Computed properties of Li4SnSiAs4 (Amm2)

Li4SnSiAs4 was modelled from Li4PbSiP4 (Amm2; itself made from Au2PbP2 by substitution) by replacing Pb by Sn, then replacing P by As.

Method
We optimised the atoms and lattice with plane-wave PBEsol in GPAW, keeping the symmetry. For comparison we relaxed it with PBE (VASP).

Computing times, on virtual CPUs of a shared server
Method | k-points | One run
PBEsol (GPAW) | 3×11×11 | 2.9 min on 4 CPUs
PBE (VASP) | 3×11×11 | not given
LAK (VASP) | 3×11×11 | not given
One run is the wall time to compute the 10-atom cell from scratch, at fixed geometry with those k-points, plus any analysis of its bands, orbitals and charges, which differs between methods.

A machine-learned potential finds that this structure, once disturbed, distorts and gains at least 130 meV per atom. The density of states is a broadened average over interpolated bands, and can be 20% or more from the value at the Fermi level itself.

Structure
data_Li4SnSiAs4
_symmetry_space_group_name_H-M 'Amm2'
_symmetry_Int_Tables_number 38
_cell_length_a 11.256
_cell_length_b 3.442
_cell_length_c 10.639
_cell_angle_alpha 90
_cell_angle_beta 90
_cell_angle_gamma 90
loop_
_atom_site_label
_atom_site_fract_x
_atom_site_fract_y
_atom_site_fract_z
Li1 0.3264 0 0.9257
Li2 0.5 0 0.3084
Li3 0 0 0.8787
Si1 0.5 0 0.571
As1 0.3285 0 0.1627
As2 0.1829 0 0.7412
Sn1 0 0 0.5828

Properties
Method | Formation energy (eV/atom) | Volume per atom (Å³) | Density of states at E_F (states/eV per atom)
PBEsol | −0.104 | 20.61 | 0.26
PBE | n/a | 21.28 | 0.27

It has no band gap in PBEsol. The machine-learned potential MACE-MPA-0 has no result, as it relaxes the crystal to another structure.